Computed properties of BaAl2RuO6 (P21/m)

This crystal was derived from BaAl2TiO6 (P21/m; itself made from LaLuO3 by substitution) by replacing Ti by Zr, then replacing Zr by Ru.

Method
Structure relaxed by PBEsol in the program VASP. Relaxed separately: the machine-learned potential MACE-MPA-0.

Computing times, on virtual CPUs of a shared server
Method | k-points | One run
PBEsol (VASP) | 6×3×6 | 3.1 min on 16 CPUs
MACE-MPA-0 | n/a | under 1 s on 1 CPU
One run is the wall time to compute the 20-atom cell from scratch, at fixed geometry with those k-points, plus any analysis of its bands, orbitals and charges, which differs between methods.

An atom moved by 0.8 Å as the cell relaxed, so its bonds may not be those that it was built with. A machine-learned potential finds that this structure, once disturbed, distorts and gains at least 35 meV per atom. PBEsol often misses the gap of magnetic compounds like this one. Bulk BaAl2RuO6 was computed with parallel spins. At its relaxed geometry under PBEsol, one antiparallel start ends about 20 meV per magnetic atom higher, and no other order was tried.

Properties
Method | Formation energy (eV/atom) | Spin moment per atom (μB) | Volume per atom (Å³) | Bulk modulus (GPa)
PBEsol | −2.210 | 0.20 | 14.23 | n/a
MACE-MPA-0 | −2.327 | n/a | 15.18 | 49

It has no band gap in PBEsol, and the states at the Fermi level are mainly Ru d and O p.

Stability
At 0 K, MACE-MPA-0 finds it unstable, with imaginary vibration at the zone centre (down to 29i cm⁻¹).

Structure
data_BaAl2RuO6
_symmetry_space_group_name_H-M 'P21/m'
_symmetry_Int_Tables_number 11
_cell_length_a 4.986
_cell_length_b 10.178
_cell_length_c 5.619
_cell_angle_alpha 90
_cell_angle_beta 93.44
_cell_angle_gamma 90
loop_
_atom_site_label
_atom_site_fract_x
_atom_site_fract_y
_atom_site_fract_z
O1 0.5031 0.0947 0.7068
O2 0.7675 0.1105 0.124
O3 0.062 0.25 0.7944
O4 0.2049 0.25 0.3411
Al1 0.9815 0.25 0.0878
Al2 0.3523 0.25 0.6349
Ru1 0.5 0 0
Ba1 0 0 0.5